Magnetic moments of Sm2Fe15Co2 (Cm)

The starting structure is Materials Project mp-1219271.

VASP relaxed the atoms and the lattice in PBE, with PBE PAW potentials (Fe_pv, Co, Sm_3), a 520 eV cutoff, Gaussian smearing of 0.1 eV and 4×4×4 k-points along the computed cell's own vectors. The spins are collinear and spin–orbit coupling is left out, so no moment has an orbital part. An atom's moment is the part within a sphere round it, so the atoms' moments needn't add up to the cell's. In a test, such moments on V to Ni lay typically 0.2 to 0.4 μB from measured ordered moments.

Computing times, on virtual CPUs of a shared Intel Xeon server
Method | k-points | Work | Runs | Total CPU time
PBE (VASP) | 4×4×4 | 1 cell of 19 atoms, relaxed | 2 | 2.2 h
A total includes any relaxation, mostly from another method's geometry, and further runs for band edges, spin states, other properties or references, whose cells and meshes can differ.

The 4f electrons of Sm are frozen in the core, as in Sm³⁺, so no computed moment includes theirs. By Hund's rules the free ion has 0.71 μB, from spin and orbit together, and a crystal's field can lower that. The PBE formation energy is against the pure elements, each relaxed by the same method, and has no fitted corrections. In a test on known compounds, such values lay typically 0.05 eV per atom from measured enthalpies, and over 0.18 in one case of ten. It doesn't show whether the crystal is stable against other compounds.

The crystal is monoclinic, Cm (No. 8), with a = 9.672 Å, b = 8.515 Å, c = 6.411 Å, β = 100.3°. These and the sites are of the conventional cell, and the computed one has 19 atoms.

Element | Site | Position | Spin moment in PBE, without the 4f electrons of Sm (μB)
Fe | 4b | 0.3504, 0.3525, 0.7030 | 2.52
Fe | 4b | 0.0006, 0.2874, 0.0003 | 2.51
Fe | 4b | 0.1487, 0.1463, 0.2962 | 2.53
Fe | 4b | 0.2504, 0.2485, 0.0002 | 2.25
Fe | 2a | 0.9994, 0, 0.4996 | 2.31
Fe | 2a | 0.0954, 0, 0.9035 | 2.67
Fe | 2a | 0.9035, 0, 0.0947 | 2.68
Fe | 2a | 0.6580, 0, 0.8456 | 2.41
Fe | 4b | 0.0903, 0.2500, 0.6579 | 2.42
Fe | 2a | 0.3439, 0, 0.1616 | 2.50
Co | 4b | 0.4093, 0.2524, 0.3398 | 1.52
Sm | 2a | 0.3415, 0, 0.6606 | −0.29
Sm | 2a | 0.6588, 0, 0.3394 | −0.28

Property | Method and value
Net spin moment of the 19-atom cell, without the 4f electrons of Sm | PBE gives 38.53 μB
Formation energy | PBE gives −0.006 eV/atom
Volume | PBE gives 13.67 Å³ per atom

In PBE the state given has parallel spins, and no gap or one of under 0.1 eV. Its spins started with sizes of 3 μB on Fe and 2.5 μB on Co. The crystal was relaxed from a start with parallel spins. No other order was tried, so the true one is left open. The relaxation kept the symmetry of the atoms and their starting spins. Any distortions of under 0.02 Å were then averaged out.